Relaxed structures: V2Cl3Br3

In a sheet of V2Cl3Br3, a fraction x of the Cl atoms was replaced by F. Every composition used one cell of 8 atoms with 3 of these sites, and the atoms and the in-plane lattice relaxed.

A sheet of V2Cl3Br3, spin-polarized, relaxed in r2SCAN (our DFT code):
8
Lattice="3.1916 5.5281 0 -6.3833 0 0 0 0 15.863" pbc="T T F"
Br -2.261 0 6.528
Br 1.131 1.958 6.528
Br -2.061 3.57 6.528
V -3.192 1.843 7.997
V 0 3.685 7.997
Cl -3.867 0 9.34
Cl -1.258 2.179 9.34
Cl 1.934 3.349 9.34

A sheet of V2Cl3Br3, spin-polarized, relaxed in r2SCAN+rVV10 (our DFT code):
8
Lattice="3.1676 5.4864 0 -6.3352 0 0 0 0 15.863" pbc="T T F"
Br -2.227 0 6.529
Br 1.113 1.928 6.529
Br -2.054 3.558 6.529
V -3.168 1.829 7.996
V 0 3.658 7.996
Cl -3.857 0 9.34
Cl -1.239 2.146 9.34
Cl 1.929 3.341 9.34

A sheet of V2Cl3Br3, spin-polarized, relaxed in WC (SIESTA):
8
Lattice="3.1621 5.4769 0 -6.3242 0 0 0 0 15.863" pbc="T T F"
Br -2.225 0 6.526
Br 1.112 1.927 6.526
Br -2.05 3.55 6.526
V -3.162 1.826 7.998
V 0 3.651 7.998
Cl -3.837 0 9.341
Cl -1.244 2.154 9.341
Cl 1.918 3.323 9.341

A sheet of V2Cl2FBr3, spin-polarized, relaxed in r2SCAN (our DFT code):
8
Lattice="2.8701 5.358 0 -6.0752 0.1934 0 0 0 15.7302" pbc="T T F"
Br -2.084 3.61 6.361
Br -5.088 1.965 6.552
Br 0.842 5.388 6.552
V -3.058 1.873 7.984
V -0.093 3.585 7.984
F -1.386 2.401 8.883
Cl -4.307 3.47 9.368
Cl -0.851 5.465 9.368

A sheet of V2Cl2FBr3, spin-polarized, relaxed in PBE (our DFT code):
8
Lattice="2.9422 5.4211 0 -6.1659 0.1625 0 0 0 15.7302" pbc="T T F"
Br -2.095 3.629 6.374
Br -5.155 2.006 6.55
Br 0.84 5.467 6.55
V -3.093 1.902 7.981
V -0.101 3.63 7.981
F -1.398 2.421 8.864
Cl -4.389 3.375 9.375
Cl -0.728 5.489 9.375

A sheet of V2Cl2FBr3, spin-polarized, relaxed in r2SCAN+rVV10 (our DFT code):
8
Lattice="2.8565 5.3246 0 -6.0394 0.1885 0 0 0 15.7302" pbc="T T F"
Br -2.076 3.595 6.365
Br -5.061 1.941 6.55
Br 0.85 5.353 6.55
V -3.04 1.859 7.984
V -0.09 3.562 7.984
F -1.368 2.37 8.886
Cl -4.268 3.459 9.365
Cl -0.862 5.426 9.365

A sheet of V2Cl2FBr3, spin-polarized, relaxed in WC (SIESTA):
8
Lattice="2.9067 5.3391 0 -6.0771 0.1523 0 0 0 15.7302" pbc="T T F"
Br -2.078 3.599 6.392
Br -5.093 1.939 6.55
Br 0.867 5.381 6.55
V -3.05 1.866 7.98
V -0.091 3.575 7.98
F -1.365 2.365 8.856
Cl -4.308 3.334 9.371
Cl -0.733 5.398 9.371

A sheet of V2ClF2Br3, spin-polarized, relaxed in r2SCAN (our DFT code):
8
Lattice="3.0959 5.2517 0 -6.0961 -0.0553 0 0 0 15.6385" pbc="T T F"
Br -2.024 0.004 6.418
Br 1.008 1.755 6.418
Br -1.989 3.446 6.587
V -3.124 1.697 7.99
V 0.093 3.554 7.99
F -3.46 -0.006 8.908
F 1.735 2.993 8.908
Cl -1.24 2.147 9.46

A sheet of V2ClF2Br3, spin-polarized, relaxed in PBE (our DFT code):
8
Lattice="3.1861 5.2965 0 -6.18 -0.111 0 0 0 15.6385" pbc="T T F"
Br -2.079 -0.027 6.429
Br 1.062 1.787 6.429
Br -1.994 3.454 6.588
V -3.106 1.689 7.99
V 0.09 3.534 7.99
F -3.488 -0.044 8.906
F 1.782 2.998 8.906
Cl -1.25 2.165 9.442

A sheet of V2ClF2Br3, spin-polarized, relaxed in r2SCAN+rVV10 (our DFT code):
8
Lattice="3.0817 5.2242 0 -6.0652 -0.0567 0 0 0 15.6385" pbc="T T F"
Br -2.008 0.005 6.418
Br 1 1.742 6.418
Br -1.984 3.436 6.587
V -3.106 1.689 7.989
V 0.09 3.534 7.989
F -3.451 -0.008 8.91
F 1.732 2.984 8.91
Cl -1.224 2.12 9.456

A sheet of V2ClF2Br3, spin-polarized, relaxed in WC (SIESTA):
8
Lattice="3.1399 5.2257 0 -6.0955 -0.1063 0 0 0 15.6385" pbc="T T F"
Br -2.031 -0.021 6.437
Br 1.034 1.749 6.437
Br -1.986 3.44 6.592
V -3.059 1.67 7.99
V 0.083 3.484 7.99
F -3.448 -0.044 8.901
F 1.762 2.964 8.901
Cl -1.221 2.115 9.431

A sheet of V2F3Br3, spin-polarized, relaxed in r2SCAN (our DFT code):
8
Lattice="2.9781 5.1582 0 -5.9561 0 0 0 0 15.5469" pbc="T T F"
Br -1.959 0 6.477
Br 0.98 1.697 6.477
Br -1.998 3.461 6.477
V -2.978 1.719 8.004
V 0 3.439 8.004
F -3.318 0 8.956
F -1.319 2.284 8.956
F 1.659 2.874 8.956

A sheet of V2F3Br3, spin-polarized, relaxed in PBE (our DFT code):
8
Lattice="2.9984 5.1934 0 -5.9968 0 0 0 0 15.5469" pbc="T T F"
Br -1.985 0 6.472
Br 0.993 1.719 6.472
Br -2.006 3.474 6.472
V -2.998 1.731 8.002
V 0 3.462 8.002
F -3.348 0 8.962
F -1.325 2.294 8.962
F 1.674 2.899 8.962

A sheet of V2F3Br3, spin-polarized, relaxed in r2SCAN+rVV10 (our DFT code):
8
Lattice="2.9664 5.138 0 -5.9328 0 0 0 0 15.5469" pbc="T T F"
Br -1.947 0 6.477
Br 0.974 1.686 6.477
Br -1.993 3.452 6.477
V -2.966 1.713 8.003
V 0 3.425 8.003
F -3.309 0 8.957
F -1.312 2.273 8.957
F 1.654 2.865 8.957

A sheet of V2F3Br3, spin-polarized, relaxed in WC (SIESTA):
8
Lattice="2.9616 5.1297 0 -5.9232 0 0 0 0 15.5469" pbc="T T F"
Br -1.941 0 6.479
Br 0.97 1.681 6.479
Br -1.991 3.449 6.479
V -2.962 1.71 8.004
V 0 3.42 8.004
F -3.313 0 8.954
F -1.305 2.26 8.954
F 1.657 2.869 8.954
